Relaxed structures: Ba5Bi2OSe

In Ba5Bi2OSe, one Se atom in 4 was replaced by Br or Sb. All runs used one cell of 36 atoms, in which the atoms and the lattice relaxed.

Ba5Bi2OSe (P4/mmm), relaxed in WC (SIESTA):
{"group": "P4/mmm", "cell": {"a": 5.153, "c": 12.454}, "sites": [["Ba", "1a", 0, 0, 0], ["Ba", "2e", 0, 0.5, 0.5], ["Ba", "2h", 0.5, 0.5, 0.2507], ["Bi", "2g", 0, 0, 0.2903], ["O", "1d", 0.5, 0.5, 0.5], ["Se", "1c", 0.5, 0.5, 0]]}

Br substituting for Se in Ba5Bi2OSe (P4/mmm), 1 in 4, relaxed in r2SCAN (VASP):
{"group": "I4/mmm", "cell": {"a": 10.426, "c": 25.346}, "sites": [["Ba", "4e", 0, 0, 0.1232], ["Ba", "4e", 0, 0, 0.3696], ["Ba", "8g", 0, 0.5, 0.1239], ["Ba", "8h", 0.2384, 0.2384, 0], ["Ba", "16n", 0, 0.2509, 0.2503], ["Bi", "16m", 0.248, 0.248, 0.145], ["Br", "2b", 0, 0, 0.5], ["O", "4d", 0, 0.5, 0.25], ["O", "4e", 0, 0, 0.2638], ["Se", "2a", 0, 0, 0], ["Se", "4c", 0, 0.5, 0]]}

Br substituting for Se in Ba5Bi2OSe (P4/mmm), 1 in 4, relaxed in PBEsol (Quantum ESPRESSO):
{"group": "I4/mmm", "cell": {"a": 10.323, "c": 25.039}, "sites": [["Ba", "4e", 0, 0, 0.1299], ["Ba", "4e", 0, 0, 0.3768], ["Ba", "8g", 0, 0.5, 0.1243], ["Ba", "8h", 0.2383, 0.2383, 0.5], ["Ba", "16n", 0, 0.2505, 0.25], ["Bi", "16m", 0.2479, 0.2479, 0.3551], ["Br", "2a", 0, 0, 0], ["O", "4d", 0, 0.5, 0.25], ["O", "4e", 0, 0, 0.2349], ["Se", "2b", 0, 0, 0.5], ["Se", "4c", 0, 0.5, 0]]}

Br substituting for Se in Ba5Bi2OSe (P4/mmm), 1 in 4, relaxed in WC (SIESTA):
{"group": "I4/mmm", "cell": {"a": 10.308, "c": 24.905}, "sites": [["Ba", "4e", 0, 0, 0.125], ["Ba", "4e", 0, 0, 0.369], ["Ba", "8g", 0, 0.5, 0.1257], ["Ba", "8h", 0.2386, 0.2386, 0], ["Ba", "16n", 0, 0.2506, 0.2497], ["Bi", "16m", 0.2484, 0.2484, 0.1442], ["Br", "2b", 0, 0, 0.5], ["O", "4d", 0, 0.5, 0.25], ["O", "4e", 0, 0, 0.2631], ["Se", "2a", 0, 0, 0], ["Se", "4c", 0, 0.5, 0]]}

Sb substituting for Se in Ba5Bi2OSe (P4/mmm), 1 in 4, relaxed in r2SCAN (VASP):
{"group": "I4/mmm", "cell": {"a": 10.395, "c": 25.767}, "sites": [["Ba", "4e", 0, 0, 0.1197], ["Ba", "4e", 0, 0, 0.3698], ["Ba", "8g", 0, 0.5, 0.123], ["Ba", "8h", 0.243, 0.243, 0.5], ["Ba", "16n", 0, 0.2502, 0.2501], ["Bi", "16m", 0.2466, 0.2466, 0.1469], ["O", "4d", 0, 0.5, 0.25], ["O", "4e", 0, 0, 0.2617], ["Sb", "2b", 0, 0, 0.5], ["Se", "2a", 0, 0, 0], ["Se", "4c", 0, 0.5, 0]]}

Sb substituting for Se in Ba5Bi2OSe (P4/mmm), 1 in 4, relaxed in PBEsol (Quantum ESPRESSO):
{"group": "I4/mmm", "cell": {"a": 10.29, "c": 25.441}, "sites": [["Ba", "4e", 0, 0, 0.1306], ["Ba", "4e", 0, 0, 0.3803], ["Ba", "8g", 0, 0.5, 0.1233], ["Ba", "8h", 0.2429, 0.2429, 0], ["Ba", "16n", 0, 0.25, 0.2504], ["Bi", "16m", 0.2467, 0.2467, 0.3532], ["O", "4d", 0, 0.5, 0.25], ["O", "4e", 0, 0, 0.2369], ["Sb", "2a", 0, 0, 0], ["Se", "2b", 0, 0, 0.5], ["Se", "4c", 0, 0.5, 0]]}

Sb substituting for Se in Ba5Bi2OSe (P4/mmm), 1 in 4, relaxed in WC (SIESTA):
{"group": "I4/mmm", "cell": {"a": 10.268, "c": 25.384}, "sites": [["Ba", "4e", 0, 0, 0.1203], ["Ba", "4e", 0, 0, 0.3697], ["Ba", "8g", 0, 0.5, 0.1235], ["Ba", "8h", 0.2437, 0.2437, 0.5], ["Ba", "16n", 0, 0.25, 0.2495], ["Bi", "16m", 0.247, 0.247, 0.1465], ["O", "4d", 0, 0.5, 0.25], ["O", "4e", 0, 0, 0.2614], ["Sb", "2b", 0, 0, 0.5], ["Se", "2a", 0, 0, 0], ["Se", "4c", 0, 0.5, 0]]}
